Relaxed structures: Cd3ZnS2Te2

In Cd3ZnS2Te2, every Zn atom was replaced by Be, Mg or Hg. Each began in the structure of Cd3ZnS2Te2, and the atoms and the lattice relaxed within its symmetry.

Cd3ZnS2Te2 (Pmm2), relaxed in PBEsol (VASP):
{"group": "Pmm2", "cell": {"a": 4.262, "b": 4.312, "c": 12.039}, "sites": [["Cd", "1a", 0, 0, 0.0113], ["Cd", "1a", 0, 0, 0.4902], ["Cd", "1d", 0.5, 0.5, 0.782], ["S", "1b", 0, 0.5, 0.1245], ["S", "1c", 0.5, 0, 0.8956], ["Te", "1b", 0, 0.5, 0.6344], ["Te", "1c", 0.5, 0, 0.3426], ["Zn", "1d", 0.5, 0.5, 0.2195]]}

Cd3BeS2Te2 (Pmm2), relaxed in r2SCAN (VASP):
{"group": "Pmm2", "cell": {"a": 4.158, "b": 4.241, "c": 12.174}, "sites": [["Be", "1d", 0.5, 0.5, 0.2212], ["Cd", "1a", 0, 0, 0.0213], ["Cd", "1a", 0, 0, 0.4809], ["Cd", "1d", 0.5, 0.5, 0.7813], ["S", "1b", 0, 0.5, 0.1397], ["S", "1c", 0.5, 0, 0.8993], ["Te", "1b", 0, 0.5, 0.6287], ["Te", "1c", 0.5, 0, 0.3276]]}

Cd3HgS2Te2 (Pmm2), relaxed in r2SCAN (VASP):
{"group": "Pmm2", "cell": {"a": 4.438, "b": 4.441, "c": 12.24}, "sites": [["Cd", "1a", 0, 0, 0.501], ["Cd", "1a", 0, 0, 0.9993], ["Cd", "1d", 0.5, 0.5, 0.7827], ["Hg", "1d", 0.5, 0.5, 0.2193], ["S", "1b", 0, 0.5, 0.1055], ["S", "1c", 0.5, 0, 0.8912], ["Te", "1b", 0, 0.5, 0.6413], ["Te", "1c", 0.5, 0, 0.3598]]}
